Relaxed structures: MnAuAg

Films of MnAuAg were cut with (100) or (110) faces. Each has the bulk's composition, and bare surfaces. The in-plane lattice was held at the bulk's, and all atoms relaxed.

The (100) surface of MnAuAg (I4mm), 8.3 Å film, spin-polarized, relaxed in PBEsol:
15
Lattice="8.6642 0 0 0 3.324 0 0 0 19.6436" pbc="T T F"
Ag 1.408 1.662 6.439
Mn 4.412 1.662 6.605
Au 7.279 1.662 6.571
Mn 0.026 0 8.114
Au 2.952 0 8.065
Ag 5.778 0 8.233
Ag 1.482 1.662 9.822
Mn 4.268 1.662 9.822
Au 7.384 1.662 9.822
Ag 5.778 0 11.411
Mn 0.026 0 11.529
Au 2.952 0 11.579
Mn 4.412 1.662 13.038
Au 7.279 1.662 13.073
Ag 1.408 1.662 13.205

The (110) surface of MnAuAg (I4mm), 11.7 Å film, spin-polarized, relaxed in PBEsol:
15
Lattice="4.9287 -0.0031 0 -2.2392 4.1333 0 0 0 22.3955" pbc="T T F"
Au 1.196 0.648 6.515
Mn 3.798 2.058 6.518
Ag 1.416 3.44 6.479
Mn 2.68 4.125 8.826
Ag 2.538 1.375 8.871
Au 0.067 2.709 8.853
Au 1.174 0.636 11.198
Mn -1.12 2.066 11.198
Ag 1.416 3.44 11.198
Ag 2.538 1.375 13.525
Au 0.067 2.709 13.543
Mn 2.68 4.125 13.569
Au 1.196 0.648 15.881
Mn 3.798 2.058 15.877
Ag 1.416 3.44 15.916
